Relaxed structures: WCo4Al

In WCo4Al, one Co atom in 24 (site 2 of 3) was replaced by Mn or Fe. All runs used one cell of 36 atoms, in which the atoms and the lattice relaxed.

WCo4Al (P-3m1), spin-polarized, relaxed in PBEsol:
{"group": "P-3m1", "cell": {"a": 4.62, "c": 7.468}, "sites": [["Al", "2d", "1/3", "2/3", 0.5562], ["Co", "1a", 0, 0, 0], ["Co", "1b", 0, 0, 0.5], ["Co", "6i", 0.1693, 0.3386, 0.2482], ["W", "2d", "1/3", "2/3", 0.9211]]}

Mn substituting for Co (site 2 of 3) in WCo4Al (P-3m1), 1 in 24, spin-polarized, relaxed in PBEsol (doubtful):
{"group": "P-31m", "cell": {"a": 8.013, "c": 7.458}, "sites": [["Al", "6k", 0, 0.3328, 0.5568], ["Co", "1b", 0, 0, 0.5], ["Co", "2c", "1/3", "2/3", 0], ["Co", "2d", "1/3", "2/3", 0.5], ["Co", "6k", 0, 0.1693, 0.2468], ["Co", "12l", 0.1644, 0.4968, 0.2482], ["Mn", "1a", 0, 0, 0], ["W", "6k", 0, 0.3353, 0.9213]]}

Mn substituting for Co (site 2 of 3) in WCo4Al (P-3m1), 1 in 24, spin-polarized, relaxed in r2SCAN (doubtful):
{"group": "P-31m", "cell": {"a": 8.171, "c": 7.573}, "sites": [["Al", "6k", 0, 0.3338, 0.5662], ["Co", "1b", 0, 0, 0.5], ["Co", "2c", "1/3", "2/3", 0], ["Co", "2d", "1/3", "2/3", 0.5], ["Co", "6k", 0, 0.1718, 0.2532], ["Co", "12l", 0.1623, 0.4955, 0.2528], ["Mn", "1a", 0, 0, 0], ["W", "6k", 0, 0.337, 0.9414]]}

Fe substituting for Co (site 2 of 3) in WCo4Al (P-3m1), 1 in 24, spin-polarized, relaxed in PBEsol:
{"group": "P-31m", "cell": {"a": 8.002, "c": 7.467}, "sites": [["Al", "6k", 0, 0.3332, 0.5566], ["Co", "1b", 0, 0, 0.5], ["Co", "2c", "1/3", "2/3", 0], ["Co", "2d", "1/3", "2/3", 0.5], ["Co", "6k", 0, 0.1693, 0.2475], ["Co", "12l", 0.1642, 0.4972, 0.2483], ["Fe", "1a", 0, 0, 0], ["W", "6k", 0, 0.3335, 0.9212]]}

Fe substituting for Co (site 2 of 3) in WCo4Al (P-3m1), 1 in 24, spin-polarized, relaxed in r2SCAN (doubtful):
{"group": "P-31m", "cell": {"a": 8.164, "c": 7.582}, "sites": [["Al", "6k", 0, 0.3337, 0.567], ["Co", "1b", 0, 0, 0.5], ["Co", "2c", "1/3", "2/3", 0], ["Co", "2d", "1/3", "2/3", 0.5], ["Co", "6k", 0, 0.1716, 0.2519], ["Co", "12l", 0.1624, 0.4951, 0.2529], ["Fe", "1a", 0, 0, 0], ["W", "6k", 0, 0.3372, 0.9412]]}
